Relaxed structures: La2AgAs

Films of La2AgAs were cut with (001) or (110) faces. Each has the bulk's composition, and bare surfaces. Indices refer to the conventional cell of the ordered crystal (Cmcm). The in-plane lattice was held at the bulk's, and all atoms relaxed.

La2AgAs (Cmcm), relaxed in PBEsol (VASP):
{"group": "Cmcm", "cell": {"a": 4.096, "b": 19.384, "c": 5.834}, "sites": [["Ag", "4c", 0, 0.4608, 0.75], ["As", "4c", 0, 0.31, 0.25], ["La", "4c", 0, 0.0789, 0.75], ["La", "4c", 0, 0.302, 0.75]]}

The (001) surface of La2AgAs (Cmcm), 8.8 Å film, relaxed in r2SCAN (VASP):
12
Lattice="9.9652 -0.0415 0 -0.8686 4.1108 0 0 0 18.8342" pbc="T T F"
As 5.893 1.245 6.305
La 3.446 2.875 6.467
La 7.513 3.735 6.861
Ag 0.366 2.224 7.034
La 1.508 0.319 9.417
La 5.713 1.207 9.417
Ag 8.697 1.838 9.417
As 3.188 2.821 9.417
Ag 0.366 2.224 11.8
La 7.513 3.735 11.973
La 3.446 2.875 12.367
As 5.893 1.245 12.529

The (001) surface of La2AgAs (Cmcm), 8.8 Å film, relaxed in PBEsol (VASP):
12
Lattice="9.9058 0.0001 0 -0.8467 4.0071 0 0 0 18.8342" pbc="T T F"
As 5.863 1.239 6.341
La 3.422 2.816 6.504
La 7.471 3.672 6.916
Ag 0.378 2.173 7.075
La 1.524 0.322 9.417
La 5.696 1.204 9.417
Ag 8.65 1.828 9.417
As 3.194 2.768 9.417
Ag 0.378 2.173 11.76
La 7.471 3.672 11.918
La 3.422 2.816 12.33
As 5.863 1.239 12.493

The (110) surface of La2AgAs (Cmcm), 8.0 Å film, relaxed in r2SCAN (VASP):
16
Lattice="5.9176 0 0 0 9.9652 0 0 0 20.3821" pbc="T T F"
As 4.438 5.331 6.939
La 1.479 5.411 7.171
La 1.479 0.468 7.412
Ag 4.438 0.288 8.275
As 1.479 2.994 8.939
La 4.438 3.212 9.061
La 4.438 7.357 9.097
Ag 1.479 7.992 9.33
Ag 4.438 0.269 11.052
La 1.479 0.905 11.285
La 1.479 5.05 11.321
As 4.438 5.267 11.443
Ag 1.479 7.974 12.107
La 4.438 7.794 12.97
La 4.438 2.851 13.211
As 1.479 2.93 13.443

The (110) surface of La2AgAs (Cmcm), 8.0 Å film, relaxed in PBEsol (VASP):
16
Lattice="5.8341 0 0 0 9.9058 0 0 0 20.3821" pbc="T T F"
As 4.376 5.22 6.936
La 1.459 5.414 7.254
La 1.459 0.615 7.402
Ag 4.376 0.194 8.455
As 1.459 3.027 8.978
La 4.376 3.171 9.1
La 4.376 7.188 9.125
Ag 1.459 8.124 9.218
Ag 4.376 0.089 11.164
La 1.459 1.024 11.257
La 1.459 5.041 11.282
As 4.376 5.185 11.404
Ag 1.459 8.019 11.927
La 4.376 7.597 12.98
La 4.376 2.799 13.128
As 1.459 2.993 13.446
